Relaxed structures: RbNbF3

Hydrostatic pressure was applied to RbNbF3. The atoms and the lattice relaxed at each pressure.

RbNbF3 (Pm-3m), relaxed in PBE (VASP):
{"group": "Pm-3m", "cell": {"a": 4.367}, "sites": [["F", "3c", 0, 0.5, 0.5], ["Nb", "1b", 0.5, 0.5, 0.5], ["Rb", "1a", 0, 0, 0]]}

RbNbF3 (Pm-3m), at 4 GPa, relaxed in PBE (VASP):
{"group": "Pm-3m", "cell": {"a": 4.294}, "sites": [["F", "3c", 0, 0.5, 0.5], ["Nb", "1b", 0.5, 0.5, 0.5], ["Rb", "1a", 0, 0, 0]]}

RbNbF3 (Pm-3m), at 8 GPa, relaxed in PBE (VASP):
{"group": "Pm-3m", "cell": {"a": 4.236}, "sites": [["F", "3c", 0, 0.5, 0.5], ["Nb", "1b", 0.5, 0.5, 0.5], ["Rb", "1a", 0, 0, 0]]}

RbNbF3 (Pm-3m), at 12 GPa, relaxed in PBE (VASP):
{"group": "Pm-3m", "cell": {"a": 4.187}, "sites": [["F", "3c", 0, 0.5, 0.5], ["Nb", "1b", 0.5, 0.5, 0.5], ["Rb", "1a", 0, 0, 0]]}

RbNbF3 (Pm-3m), at 16 GPa, relaxed in PBE (VASP):
{"group": "Pm-3m", "cell": {"a": 4.144}, "sites": [["F", "3c", 0, 0.5, 0.5], ["Nb", "1b", 0.5, 0.5, 0.5], ["Rb", "1a", 0, 0, 0]]}
